Relaxed structures: Pd7Se2

Biaxial strain was applied to Pd7Se2 in the (010) plane. Positive strain is tensile. The atoms and the rest of the lattice relaxed, so that the only stress is the imposed one.

Pd7Se2 (P21/c), relaxed in r2SCAN (VASP):
{"group": "P2_1/c", "cell": {"a": 5.602, "b": 5.381, "c": 9.489, "beta": 93.6}, "sites": [["Pd", "2b", 0.5, 0, 0], ["Pd", "4e", 0.0303, 0.5975, 0.3501], ["Pd", "4e", 0.2044, 0.0813, 0.4261], ["Pd", "4e", 0.429, 0.1551, 0.7075], ["Se", "4e", 0.227, 0.7278, 0.1212]]}

Pd7Se2 (P21/c), -1.2% biaxial strain in the (010) plane, relaxed in PBEsol (VASP):
{"group": "P2_1/c", "cell": {"a": 5.463, "b": 5.434, "c": 9.243, "beta": 93.68}, "sites": [["Pd", "2b", 0.5, 0, 0], ["Pd", "4e", 0.0314, 0.6005, 0.3547], ["Pd", "4e", 0.2077, 0.0808, 0.4251], ["Pd", "4e", 0.4246, 0.1567, 0.7068], ["Se", "4e", 0.2244, 0.7286, 0.1223]]}

Pd7Se2 (P21/c), -2.4% biaxial strain in the (010) plane, relaxed in PBEsol (VASP):
{"group": "P2_1/c", "cell": {"a": 5.397, "b": 5.525, "c": 9.131, "beta": 93.68}, "sites": [["Pd", "2b", 0.5, 0, 0], ["Pd", "4e", 0.0302, 0.6002, 0.3566], ["Pd", "4e", 0.2099, 0.0783, 0.4248], ["Pd", "4e", 0.4223, 0.1566, 0.7068], ["Se", "4e", 0.2236, 0.7288, 0.1228]]}

Pd7Se2 (P21/c), -3.6% biaxial strain in the (010) plane, relaxed in PBEsol (VASP):
{"group": "P2_1/c", "cell": {"a": 5.331, "b": 5.629, "c": 9.018, "beta": 93.68}, "sites": [["Pd", "2b", 0.5, 0, 0], ["Pd", "4e", 0.0285, 0.5997, 0.3581], ["Pd", "4e", 0.2125, 0.0752, 0.4247], ["Pd", "4e", 0.4195, 0.1568, 0.707], ["Se", "4e", 0.2227, 0.729, 0.1232]]}

Pd7Se2 (P21/c), -3.6% biaxial strain in the (010) plane, relaxed in r2SCAN (VASP):
{"group": "P2_1/c", "cell": {"a": 5.4, "b": 5.666, "c": 9.148, "beta": 93.61}, "sites": [["Pd", "2b", 0.5, 0, 0], ["Pd", "4e", 0.0271, 0.5961, 0.3563], ["Pd", "4e", 0.2103, 0.0752, 0.4251], ["Pd", "4e", 0.4224, 0.1555, 0.7069], ["Se", "4e", 0.2248, 0.7283, 0.1226]]}

Pd7Se2 (P21/c), -3.6% biaxial strain in the (010) plane, other dimensions held, relaxed in PBEsol (VASP):
{"group": "P2_1/c", "cell": {"a": 5.331, "b": 5.345, "c": 9.018, "beta": 93.68}, "sites": [["Pd", "2b", 0.5, 0, 0], ["Pd", "4e", 0.0324, 0.604, 0.3565], ["Pd", "4e", 0.2108, 0.0804, 0.4241], ["Pd", "4e", 0.4223, 0.158, 0.7063], ["Se", "4e", 0.2226, 0.73, 0.1229]]}
